Tetragonal In2GaAlS4 from first principles

This crystal was derived from In2GaAlTe4 (C2) by replacing Te by S.

Method
HSE06: hybrid DFT (our DFT code), gave the structure
G0W0@HSE06: many-body GW (VASP), at the HSE06 geometry
r2SCAN: meta-GGA DFT (our DFT code), relaxed for itself

Computing times, on virtual CPUs of a shared AMD EPYC server
Method | k-points | One run
HSE06 (our DFT code) | 5×5×5 | 82 s on 2 CPUs
r2SCAN (our DFT code) | 5×5×5 | 44 s on 1 CPU
DD-RSH-CAM+SOC (our DFT code) | 3×3×3 | 4.4 min on 2 CPUs
G0W0@HSE06 (VASP) | 3×3×3 | not given
evGW0@r2SCAN (VASP) | 3×3×3 | not given
One run is the wall time to compute the 8-atom cell from scratch, at fixed geometry with those k-points, plus any analysis of its bands, orbitals and charges, which differs between methods. One run of DD-RSH-CAM+SOC (our DFT code) leaves out the run for its permittivity.

The cell's proportions changed by 38% as it relaxed. A machine-learned potential finds that this structure, once disturbed, distorts and gains at least 31 meV per atom. The G0W0@HSE06 k-mesh misses a band edge, which was reached by a step of 0.17 eV along the r2SCAN bands. The formation energy's elemental references include the S8 molecule.

Properties
Property | Method and value
Band gap (eV) | HSE06 gives 2.25, G0W0@HSE06 gives 2.56, r2SCAN gives 1.83
Formation energy (eV/atom) | HSE06 gives −0.699, r2SCAN gives −0.755
Volume per atom (Å³) | HSE06 gives 25.13, r2SCAN gives 24.77
Harmonic-mean electron mass (m_e) | r2SCAN gives 0.411
Harmonic-mean hole mass (m_e) | r2SCAN gives 0.55
Highest TO phonon at Γ (cm⁻¹) | HSE06 gives 441, r2SCAN gives 441

In HSE06 the gap is indirect. The self-consistent evGW0@r2SCAN in the program VASP gives a band gap of 2.56 eV. Local-orbital LDA in the program CP2K disagrees on the band gap, giving 1.07 eV.

Stability
At 0 K, HSE06 finds no imaginary vibration at the zone centre, though PBEsol in our DFT code finds almost no stiffness against one strain.

Structure
The crystal is tetragonal, I-4 (No. 82), with a = 6.907 Å, c = 8.427 Å. Its sites are Al 2c (0, 1/2, 1/4); Ga 2b (0, 0, 1/2); In 2a (0, 0, 0), 2d (1/2, 0, 1/4); S 8g (0.151, 0.251, 0.372).